Magnetic moments of CaCoGe2 (Immm)

The starting structure is that of CaPtGe2 (Immm), with Pt replaced by Co.

VASP relaxed the atoms and the lattice in PBE, with PBE PAW potentials (Ca_pv, Co, Ge_d), a 520 eV cutoff, Gaussian smearing of 0.1 eV and 6×6×6 k-points along the computed cell's own vectors. The spins are collinear and spin–orbit coupling is left out, so no moment has an orbital part. An atom's moment is the part within a sphere round it, so the atoms' moments needn't add up to the cell's.

Computing times, on virtual CPUs of a shared Intel Xeon server
Method | k-points | Work | Runs | Total CPU time
PBE (VASP) | 6×6×6 | 1 cell of 16 atoms, relaxed | 5 | 5.6 h
A total includes any relaxation, mostly from another method's geometry, and further runs for band edges, spin states, other properties or references, whose cells and meshes can differ.

The PBE formation energy is against the pure elements, each relaxed by the same method, and has no fitted corrections. In a test on known compounds, such values lay typically 0.05 eV per atom from measured enthalpies, and over 0.18 in one case of ten. It doesn't show whether the crystal is stable against other compounds.

The crystal is orthorhombic, Immm (No. 71), with a = 4.278 Å, b = 8.726 Å, c = 15.675 Å. These and the sites are of the conventional cell, and the computed one has 16 atoms.

Element | Site | Position | Spin moment in PBE (μB)
Ca | 4g | 0, 0.2588, 0 | 0.00
Ca | 4j | 0, 1/2, 0.2051 | 0.00
Co | 8l | 0, 0.2476, 0.3501 | 0.00
Ge | 4j | 1/2, 0, 0.0936 | 0.00
Ge | 4i | 0, 0, 0.4194 | 0.00
Ge | 8l | 0, 0.1589, 0.1959 | 0.00

Net spin moment of the 16-atom cell: PBE gives 0.00 μB
Formation energy: PBE gives −0.419 eV/atom
Volume: PBE gives 18.28 Å³ per atom

In PBE the state given has no atom with a moment of 0.1 μB or more, and no gap or one of under 0.1 eV. Its spins started with sizes of 2.5 μB on Co. The crystal was first relaxed from a start with parallel spins, and two other patterns of signs were then tried at that geometry. Both ended with much the same moments as the first. An order that wasn't tried may lie lower. The relaxation kept the symmetry of the atoms and their starting spins. Any distortions of under 0.02 Å were then averaged out.